Relaxed structures: MgCoSn

In MgCoSn, a fraction x of the Co atoms was replaced by Ir. Every composition used one cell of 12 atoms with 4 of these sites, and the atoms and the lattice relaxed.

Mg2CoIrSn2 (P-4m2), relaxed in PBEsol:
{"group": "P-4m2", "cell": {"a": 4.19, "c": 6.337}, "sites": [["Co", "1b", 0.5, 0.5, 0], ["Ir", "1a", 0, 0, 0], ["Mg", "2g", 0, 0.5, 0.2788], ["Sn", "2g", 0, 0.5, 0.7422]]}

Mg2CoIrSn2 (P-4m2), relaxed in r2SCAN:
{"group": "P-4m2", "cell": {"a": 4.216, "c": 6.348}, "sites": [["Co", "1b", 0.5, 0.5, 0], ["Ir", "1a", 0, 0, 0], ["Mg", "2g", 0, 0.5, 0.2763], ["Sn", "2g", 0, 0.5, 0.7433]]}

Mg2CoIrSn2 (P-4m2), relaxed in HSE06:
{"group": "P-4m2", "cell": {"a": 4.22, "c": 6.317}, "sites": [["Co", "1b", 0.5, 0.5, 0], ["Ir", "1a", 0, 0, 0], ["Mg", "2g", 0, 0.5, 0.2747], ["Sn", "2g", 0, 0.5, 0.7447]]}

Mg4CoIr3Sn4 (I-42m), relaxed in r2SCAN:
{"group": "I-42m", "cell": {"a": 6.019, "c": 12.698}, "sites": [["Co", "2b", 0, 0, 0.5], ["Ir", "2a", 0, 0, 0], ["Ir", "4c", 0, 0.5, 0], ["Mg", "8i", 0.2481, 0.2481, 0.1374], ["Sn", "8i", 0.2427, 0.2427, 0.3703]]}

MgIrSn (P4/nmm), relaxed in PBEsol:
{"group": "P4/nmm", "origin": 2, "cell": {"a": 4.265, "c": 6.348}, "sites": [["Ir", "2a", 0.25, 0.75, 0], ["Mg", "2c", 0.25, 0.25, 0.7257], ["Sn", "2c", 0.25, 0.25, 0.2647]]}

MgIrSn (P4/nmm), relaxed in r2SCAN:
{"group": "P4/nmm", "origin": 2, "cell": {"a": 4.294, "c": 6.352}, "sites": [["Ir", "2a", 0.25, 0.75, 0], ["Mg", "2c", 0.25, 0.25, 0.7283], ["Sn", "2c", 0.25, 0.25, 0.2635]]}

MgIrSn (P4/nmm), relaxed in HSE06:
{"group": "P4/nmm", "origin": 2, "cell": {"a": 4.276, "c": 6.359}, "sites": [["Ir", "2a", 0.25, 0.75, 0], ["Mg", "2c", 0.25, 0.25, 0.2727], ["Sn", "2c", 0.25, 0.25, 0.7375]]}
